Relaxed structures: B3N2P

Hydrostatic pressure was applied to B3N2P. The atoms and the lattice relaxed at each pressure.

B3N2P (I-4m2), relaxed in vdW-DF3-opt1 (Quantum ESPRESSO):
{"group": "I-4m2", "cell": {"a": 2.784, "c": 11.893}, "sites": [["B", "2b", 0, 0, 0.5], ["B", "4e", 0, 0, 0.1452], ["N", "4f", 0, 0.5, 0.5723], ["P", "2c", 0, 0.5, 0.25]]}

B3N2P (I-4m2), relaxed in SCAN (VASP):
{"group": "I-4m2", "cell": {"a": 2.78, "c": 11.842}, "sites": [["B", "2b", 0, 0, 0.5], ["B", "4e", 0, 0, 0.1459], ["N", "4f", 0, 0.5, 0.5724], ["P", "2c", 0, 0.5, 0.25]]}

B3N2P (I-4m2), relaxed in LDA (SIESTA):
{"group": "I-4m2", "cell": {"a": 2.759, "c": 11.821}, "sites": [["B", "2b", 0, 0, 0.5], ["B", "4e", 0, 0, 0.1442], ["N", "4f", 0, 0.5, 0.5721], ["P", "2c", 0, 0.5, 0.25]]}

B3N2P (I-4m2), at 3 GPa, relaxed in r2SCAN (VASP):
{"group": "I-4m2", "cell": {"a": 2.775, "c": 11.826}, "sites": [["B", "2b", 0, 0, 0.5], ["B", "4e", 0, 0, 0.1456], ["N", "4f", 0, 0.5, 0.5724], ["P", "2c", 0, 0.5, 0.25]]}

B3N2P (I-4m2), at 3 GPa, relaxed in PBEsol (Quantum ESPRESSO):
{"group": "I-4m2", "cell": {"a": 2.763, "c": 11.822}, "sites": [["B", "2b", 0, 0, 0.5], ["B", "4e", 0, 0, 0.1446], ["N", "4f", 0, 0.5, 0.5722], ["P", "2c", 0, 0.5, 0.25]]}

B3N2P (I-4m2), at 3 GPa, relaxed in vdW-DF3-opt1 (Quantum ESPRESSO):
{"group": "I-4m2", "cell": {"a": 2.774, "c": 11.853}, "sites": [["B", "2b", 0, 0, 0.5], ["B", "4e", 0, 0, 0.145], ["N", "4f", 0, 0.5, 0.5722], ["P", "2c", 0, 0.5, 0.25]]}

B3N2P (I-4m2), at 3 GPa, relaxed in SCAN (VASP):
{"group": "I-4m2", "cell": {"a": 2.77, "c": 11.804}, "sites": [["B", "2b", 0, 0, 0.5], ["B", "4e", 0, 0, 0.1458], ["N", "4f", 0, 0.5, 0.5724], ["P", "2c", 0, 0.5, 0.25]]}

B3N2P (I-4m2), at 3 GPa, relaxed in LDA (SIESTA):
{"group": "I-4m2", "cell": {"a": 2.75, "c": 11.783}, "sites": [["B", "2b", 0, 0, 0.5], ["B", "4e", 0, 0, 0.144], ["N", "4f", 0, 0.5, 0.5721], ["P", "2c", 0, 0.5, 0.25]]}

B3N2P (I-4m2), at 6 GPa, relaxed in r2SCAN (VASP):
{"group": "I-4m2", "cell": {"a": 2.765, "c": 11.789}, "sites": [["B", "2b", 0, 0, 0.5], ["B", "4e", 0, 0, 0.1455], ["N", "4f", 0, 0.5, 0.5723], ["P", "2c", 0, 0.5, 0.25]]}

B3N2P (I-4m2), at 6 GPa, relaxed in PBEsol (Quantum ESPRESSO):
{"group": "I-4m2", "cell": {"a": 2.753, "c": 11.784}, "sites": [["B", "2b", 0, 0, 0.5], ["B", "4e", 0, 0, 0.1445], ["N", "4f", 0, 0.5, 0.5722], ["P", "2c", 0, 0.5, 0.25]]}

B3N2P (I-4m2), at 6 GPa, relaxed in vdW-DF3-opt1 (Quantum ESPRESSO):
{"group": "I-4m2", "cell": {"a": 2.764, "c": 11.814}, "sites": [["B", "2b", 0, 0, 0.5], ["B", "4e", 0, 0, 0.1449], ["N", "4f", 0, 0.5, 0.5722], ["P", "2c", 0, 0.5, 0.25]]}

B3N2P (I-4m2), at 6 GPa, relaxed in SCAN (VASP):
{"group": "I-4m2", "cell": {"a": 2.76, "c": 11.766}, "sites": [["B", "2b", 0, 0, 0.5], ["B", "4e", 0, 0, 0.1456], ["N", "4f", 0, 0.5, 0.5724], ["P", "2c", 0, 0.5, 0.25]]}

B3N2P (I-4m2), at 6 GPa, relaxed in LDA (SIESTA):
{"group": "I-4m2", "cell": {"a": 2.74, "c": 11.746}, "sites": [["B", "2b", 0, 0, 0.5], ["B", "4e", 0, 0, 0.1439], ["N", "4f", 0, 0.5, 0.5721], ["P", "2c", 0, 0.5, 0.25]]}

B3N2P (I-4m2), at 9 GPa, relaxed in r2SCAN (VASP):
{"group": "I-4m2", "cell": {"a": 2.755, "c": 11.753}, "sites": [["B", "2b", 0, 0, 0.5], ["B", "4e", 0, 0, 0.1454], ["N", "4f", 0, 0.5, 0.5723], ["P", "2c", 0, 0.5, 0.25]]}

B3N2P (I-4m2), at 9 GPa, relaxed in PBEsol (Quantum ESPRESSO):
{"group": "I-4m2", "cell": {"a": 2.743, "c": 11.748}, "sites": [["B", "2b", 0, 0, 0.5], ["B", "4e", 0, 0, 0.1444], ["N", "4f", 0, 0.5, 0.5722], ["P", "2c", 0, 0.5, 0.25]]}

B3N2P (I-4m2), at 9 GPa, relaxed in vdW-DF3-opt1 (Quantum ESPRESSO):
{"group": "I-4m2", "cell": {"a": 2.754, "c": 11.777}, "sites": [["B", "2b", 0, 0, 0.5], ["B", "4e", 0, 0, 0.1448], ["N", "4f", 0, 0.5, 0.5722], ["P", "2c", 0, 0.5, 0.25]]}

B3N2P (I-4m2), at 9 GPa, relaxed in SCAN (VASP):
{"group": "I-4m2", "cell": {"a": 2.751, "c": 11.731}, "sites": [["B", "2b", 0, 0, 0.5], ["B", "4e", 0, 0, 0.1455], ["N", "4f", 0, 0.5, 0.5724], ["P", "2c", 0, 0.5, 0.25]]}

B3N2P (I-4m2), at 9 GPa, relaxed in LDA (SIESTA):
{"group": "I-4m2", "cell": {"a": 2.731, "c": 11.711}, "sites": [["B", "2b", 0, 0, 0.5], ["B", "4e", 0, 0, 0.1438], ["N", "4f", 0, 0.5, 0.5721], ["P", "2c", 0, 0.5, 0.25]]}

B3N2P (I-4m2), at 12 GPa, relaxed in r2SCAN (VASP):
{"group": "I-4m2", "cell": {"a": 2.746, "c": 11.718}, "sites": [["B", "2b", 0, 0, 0.5], ["B", "4e", 0, 0, 0.1453], ["N", "4f", 0, 0.5, 0.5723], ["P", "2c", 0, 0.5, 0.25]]}

B3N2P (I-4m2), at 12 GPa, relaxed in PBEsol (Quantum ESPRESSO):
{"group": "I-4m2", "cell": {"a": 2.734, "c": 11.714}, "sites": [["B", "2b", 0, 0, 0.5], ["B", "4e", 0, 0, 0.1443], ["N", "4f", 0, 0.5, 0.5721], ["P", "2c", 0, 0.5, 0.25]]}

B3N2P (I-4m2), at 12 GPa, relaxed in vdW-DF3-opt1 (Quantum ESPRESSO):
{"group": "I-4m2", "cell": {"a": 2.745, "c": 11.742}, "sites": [["B", "2b", 0, 0, 0.5], ["B", "4e", 0, 0, 0.1447], ["N", "4f", 0, 0.5, 0.5722], ["P", "2c", 0, 0.5, 0.25]]}

B3N2P (I-4m2), at 12 GPa, relaxed in SCAN (VASP):
{"group": "I-4m2", "cell": {"a": 2.742, "c": 11.697}, "sites": [["B", "2b", 0, 0, 0.5], ["B", "4e", 0, 0, 0.1454], ["N", "4f", 0, 0.5, 0.5723], ["P", "2c", 0, 0.5, 0.25]]}

B3N2P (I-4m2), at 12 GPa, relaxed in LDA (SIESTA):
{"group": "I-4m2", "cell": {"a": 2.722, "c": 11.676}, "sites": [["B", "2b", 0, 0, 0.5], ["B", "4e", 0, 0, 0.1437], ["N", "4f", 0, 0.5, 0.5721], ["P", "2c", 0, 0.5, 0.25]]}
